CaIrGe2 (R-3m)

CaIrGe2 was built from SrIrGe2 (R-3m) by replacing Sr by Ca.

The geometry is from PBEsol (our DFT code, 420 eV cutoff) under symmetry constraints. Values from the hybrid HSE06 (our DFT code), the machine-learned potential MACE-MPA-0 and r2SCAN (VASP) follow a separate relaxation.

Computing times, on virtual CPUs of a shared AMD EPYC server
Method | k-points | One run
PBEsol (our DFT code) | 11×11×11 | 33 s on 1 CPU
OFR2 (VASP) | 11×11×11 | not given
r2SCAN (VASP) | 11×11×11 | not given
HSE06 (our DFT code) | 9×9×9 | 40 s on 6 CPUs
HSE12s (our DFT code) | 9×9×9 | 32 s on 6 CPUs
RPA@r2SCAN (VASP) | n/a | not given
MACE-MPA-0 | n/a | under 1 s on 1 CPU
One run is the wall time to compute the 4-atom cell from scratch, at fixed geometry with those k-points, plus any analysis of its bands, orbitals and charges, which differs between methods. The RPA's time for a cell covers about twenty starts of its program, on the primitive cell and several k-meshes, which count as one run.

The Fermi velocity is from interpolated bands, which at times puts it 10 to 20% too low. HSE06 tends to make a metal's bands too wide and its moments too large, so a GGA is often nearer to measurement. The density of states is a broadened average over interpolated bands, and can be 20% or more from the value at the Fermi level itself.

The crystal is trigonal (R-3m). Its primitive cell in extended XYZ format, in Å:
4
Lattice="2.0712 -3.5874 0 -2.0712 -3.5874 0 2.0712 1.1958 -5.1008" pbc="T T T"
Ge 0 -2.392 -1.743
Ge 2.071 -3.587 -3.358
Ca 0 0 0
Ir 2.071 -1.196 -2.55

Property | PBEsol | HSE06 | MACE-MPA-0 | r2SCAN
Formation energy (eV/atom) | −0.547 | −0.546 | −0.536 | −0.575
Volume per atom (Å³) | 18.95 | 19.47 | 20.21 | 19.55
Bulk modulus (GPa) | 87 | 88 | 72 | n/a
Density of states at E_F (states/eV per atom) | 0.58 | 0.47 | n/a | 0.55
Shear modulus (GPa) | 30 | 29 | 19 | n/a
Debye temperature from elasticity (K) | 239 | 238 | 192 | n/a
Highest phonon at Γ (cm⁻¹) | 222 | 221 | 181 | 219
Mean Fermi velocity (10⁵ m/s) | 4.1 | 5.0 | n/a | 4.4

It has no band gap in PBEsol, and the states at the Fermi level are mainly Ge p and Ir d. It has none in HSE06 or HSE12s either.

At 0 K, PBEsol finds no imaginary vibration at the zone centre, though HSE06 finds a vibration that is very soft or unstable. The RPA's numerical error is about 5 meV per atom in a crystal with a clear gap and 15 in one without, or at times three times that, so it doesn't resolve smaller differences. In RPA@r2SCAN (VASP), at the PBEsol geometry and so with some strain energy, this crystal's formation energy from the elements is −0.452 eV/atom.